Relaxed structures: Sr2Pt3PdAl4

One point defect at a time was put into Sr2Pt3PdAl4: Al vacancy (site 1 of 3); Pt vacancy (4-fold site); Al-on-Pt antisite (4-fold site). The perfect cell has 30 atoms. Its lattice was held, and the atoms relaxed.

Sr2Pt3PdAl4 (P-4m2), relaxed in r2SCAN:
{"group": "P-4m2", "cell": {"a": 4.425, "c": 10.089}, "sites": [["Al", "1c", 0.5, 0.5, 0.5], ["Al", "1d", 0, 0, 0.5], ["Al", "2g", 0, 0.5, 0.1193], ["Pd", "1a", 0, 0, 0], ["Pt", "1b", 0.5, 0.5, 0], ["Pt", "2g", 0, 0.5, 0.3712], ["Sr", "2g", 0, 0.5, 0.7556]]}

Sr2Pt3PdAl4 (P-4m2), relaxed in PBEsol:
{"group": "P-4m2", "cell": {"a": 4.386, "c": 10.091}, "sites": [["Al", "1c", 0.5, 0.5, 0.5], ["Al", "1d", 0, 0, 0.5], ["Al", "2g", 0, 0.5, 0.1204], ["Pd", "1a", 0, 0, 0], ["Pt", "1b", 0.5, 0.5, 0], ["Pt", "2g", 0, 0.5, 0.3706], ["Sr", "2g", 0, 0.5, 0.7557]]}

Sr2Pt3PdAl4 (P-4m2), relaxed in r2SCAN+D3(BJ):
{"group": "P-4m2", "cell": {"a": 4.397, "c": 10.043}, "sites": [["Al", "1c", 0.5, 0.5, 0.5], ["Al", "1d", 0, 0, 0.5], ["Al", "2g", 0, 0.5, 0.1198], ["Pd", "1a", 0, 0, 0], ["Pt", "1b", 0.5, 0.5, 0], ["Pt", "2g", 0, 0.5, 0.3707], ["Sr", "2g", 0, 0.5, 0.7554]]}

A neutral Al vacancy (site 1 of 3) in Sr2Pt3PdAl4 (P-4m2), 30-atom cell, relaxed in r2SCAN:
{"group": "C222", "cell": {"a": 6.257, "b": 18.772, "c": 10.089}, "sites": [["Al", "2d", 0, 0, 0.5], ["Al", "4h", 0, 0.1682, 0.5], ["Al", "4h", 0, 0.3332, 0.5], ["Al", "4k", 0.25, 0.25, 0.1191], ["Al", "8l", 0.2475, 0.0831, 0.8809], ["Pd", "2a", 0, 0, 0], ["Pd", "4g", 0, 0.3339, 0], ["Pt", "2b", 0, 0.5, 0], ["Pt", "4g", 0, 0.1664, 0], ["Pt", "4k", 0.25, 0.25, 0.3709], ["Pt", "8l", 0.2391, 0.0872, 0.6287], ["Sr", "4k", 0.25, 0.25, 0.7568], ["Sr", "8l", 0.2414, 0.4192, 0.2526]]}

A neutral Al vacancy (site 1 of 3) in Sr2Pt3PdAl4 (P-4m2), 30-atom cell, relaxed in PBEsol:
{"group": "C222", "cell": {"a": 6.203, "b": 18.609, "c": 10.091}, "sites": [["Al", "2d", 0, 0, 0.5], ["Al", "4h", 0, 0.1678, 0.5], ["Al", "4h", 0, 0.3337, 0.5], ["Al", "4k", 0.25, 0.25, 0.1202], ["Al", "8l", 0.2477, 0.0831, 0.8792], ["Pd", "2a", 0, 0, 0], ["Pd", "4g", 0, 0.334, 0], ["Pt", "2b", 0, 0.5, 0], ["Pt", "4g", 0, 0.1664, 0], ["Pt", "4k", 0.25, 0.25, 0.3706], ["Pt", "8l", 0.2413, 0.0862, 0.6287], ["Sr", "4k", 0.25, 0.25, 0.7564], ["Sr", "8l", 0.2424, 0.4191, 0.2521]]}

A neutral Al vacancy (site 1 of 3) in Sr2Pt3PdAl4 (P-4m2), 30-atom cell, relaxed in r2SCAN+D3(BJ):
{"group": "C222", "cell": {"a": 6.219, "b": 18.656, "c": 10.043}, "sites": [["Al", "2d", 0, 0, 0.5], ["Al", "4h", 0, 0.1678, 0.5], ["Al", "4h", 0, 0.3333, 0.5], ["Al", "4k", 0.25, 0.25, 0.1195], ["Al", "8l", 0.2477, 0.0831, 0.8801], ["Pd", "2a", 0, 0, 0], ["Pd", "4g", 0, 0.3339, 0], ["Pt", "2b", 0, 0.5, 0], ["Pt", "4g", 0, 0.1663, 0], ["Pt", "4k", 0.25, 0.25, 0.3706], ["Pt", "8l", 0.241, 0.0865, 0.6286], ["Sr", "4k", 0.25, 0.25, 0.7564], ["Sr", "8l", 0.2417, 0.4192, 0.2527]]}

A neutral Pt vacancy (4-fold site) in Sr2Pt3PdAl4 (P-4m2), 30-atom cell, relaxed in r2SCAN:
{"group": "C222", "cell": {"a": 6.257, "b": 18.772, "c": 10.089}, "sites": [["Al", "2c", 0, 0.5, 0.5], ["Al", "2d", 0, 0, 0.5], ["Al", "4h", 0, 0.1626, 0.5], ["Al", "4h", 0, 0.3364, 0.5], ["Al", "4k", 0.25, 0.25, 0.1258], ["Al", "8l", 0.2392, 0.4168, 0.891], ["Pd", "2a", 0, 0, 0], ["Pd", "4g", 0, 0.3275, 0], ["Pt", "4g", 0, 0.1667, 0], ["Pt", "4k", 0.25, 0.25, 0.3772], ["Pt", "8l", 0.2462, 0.4186, 0.6349], ["Sr", "4k", 0.25, 0.25, 0.7523], ["Sr", "8l", 0.2449, 0.0825, 0.2411]]}

A neutral Pt vacancy (4-fold site) in Sr2Pt3PdAl4 (P-4m2), 30-atom cell, relaxed in PBEsol:
{"group": "C222", "cell": {"a": 6.203, "b": 18.609, "c": 10.091}, "sites": [["Al", "2c", 0, 0.5, 0.5], ["Al", "2d", 0, 0, 0.5], ["Al", "4h", 0, 0.1623, 0.5], ["Al", "4h", 0, 0.3366, 0.5], ["Al", "4k", 0.25, 0.25, 0.1273], ["Al", "8l", 0.2315, 0.4185, 0.8932], ["Pd", "2a", 0, 0, 0], ["Pd", "4g", 0, 0.3261, 0], ["Pt", "4g", 0, 0.1655, 0], ["Pt", "4k", 0.25, 0.25, 0.3772], ["Pt", "8l", 0.2452, 0.4189, 0.6366], ["Sr", "4k", 0.25, 0.25, 0.7532], ["Sr", "8l", 0.241, 0.0828, 0.2413]]}

A neutral Pt vacancy (4-fold site) in Sr2Pt3PdAl4 (P-4m2), 30-atom cell, relaxed in r2SCAN+D3(BJ):
{"group": "C222", "cell": {"a": 6.219, "b": 18.656, "c": 10.043}, "sites": [["Al", "2c", 0, 0.5, 0.5], ["Al", "2d", 0, 0, 0.5], ["Al", "4h", 0, 0.1622, 0.5], ["Al", "4h", 0, 0.3367, 0.5], ["Al", "4k", 0.25, 0.25, 0.1266], ["Al", "8l", 0.2351, 0.4178, 0.8926], ["Pd", "2a", 0, 0, 0], ["Pd", "4g", 0, 0.3269, 0], ["Pt", "4g", 0, 0.1661, 0], ["Pt", "4k", 0.25, 0.25, 0.3773], ["Pt", "8l", 0.2454, 0.4189, 0.6362], ["Sr", "4k", 0.25, 0.25, 0.7525], ["Sr", "8l", 0.2432, 0.0826, 0.2412]]}

A neutral Al-on-Pt antisite (4-fold site) in Sr2Pt3PdAl4 (P-4m2), 30-atom cell, relaxed in r2SCAN:
{"group": "C222", "cell": {"a": 6.257, "b": 18.772, "c": 10.089}, "sites": [["Al", "2b", 0, 0.5, 0], ["Al", "2c", 0, 0.5, 0.5], ["Al", "2d", 0, 0, 0.5], ["Al", "4h", 0, 0.171, 0.5], ["Al", "4h", 0, 0.3296, 0.5], ["Al", "4k", 0.25, 0.25, 0.1099], ["Al", "8l", 0.2383, 0.0833, 0.8685], ["Pd", "2a", 0, 0, 0], ["Pd", "4g", 0, 0.3403, 0], ["Pt", "4g", 0, 0.1638, 0], ["Pt", "4k", 0.25, 0.25, 0.3645], ["Pt", "8l", 0.2472, 0.0856, 0.6204], ["Sr", "4k", 0.25, 0.25, 0.76], ["Sr", "8l", 0.2447, 0.4152, 0.2483]]}

A neutral Al-on-Pt antisite (4-fold site) in Sr2Pt3PdAl4 (P-4m2), 30-atom cell, relaxed in PBEsol:
{"group": "C222", "cell": {"a": 6.203, "b": 18.609, "c": 10.091}, "sites": [["Al", "2b", 0, 0.5, 0], ["Al", "2c", 0, 0.5, 0.5], ["Al", "2d", 0, 0, 0.5], ["Al", "4h", 0, 0.171, 0.5], ["Al", "4h", 0, 0.3294, 0.5], ["Al", "4k", 0.25, 0.25, 0.1101], ["Al", "8l", 0.2384, 0.0831, 0.8672], ["Pd", "2a", 0, 0, 0], ["Pd", "4g", 0, 0.3404, 0], ["Pt", "4g", 0, 0.1632, 0], ["Pt", "4k", 0.25, 0.25, 0.3632], ["Pt", "8l", 0.2477, 0.0857, 0.6208], ["Sr", "4k", 0.25, 0.25, 0.7604], ["Sr", "8l", 0.2447, 0.4151, 0.2485]]}

A neutral Al-on-Pt antisite (4-fold site) in Sr2Pt3PdAl4 (P-4m2), 30-atom cell, relaxed in r2SCAN+D3(BJ):
{"group": "C222", "cell": {"a": 6.219, "b": 18.656, "c": 10.043}, "sites": [["Al", "2b", 0, 0.5, 0], ["Al", "2c", 0, 0.5, 0.5], ["Al", "2d", 0, 0, 0.5], ["Al", "4h", 0, 0.1712, 0.5], ["Al", "4h", 0, 0.3294, 0.5], ["Al", "4k", 0.25, 0.25, 0.1099], ["Al", "8l", 0.2389, 0.0831, 0.8681], ["Pd", "2a", 0, 0, 0], ["Pd", "4g", 0, 0.3403, 0], ["Pt", "4g", 0, 0.1635, 0], ["Pt", "4k", 0.25, 0.25, 0.3635], ["Pt", "8l", 0.2472, 0.0856, 0.6206], ["Sr", "4k", 0.25, 0.25, 0.7601], ["Sr", "8l", 0.2447, 0.4152, 0.2484]]}
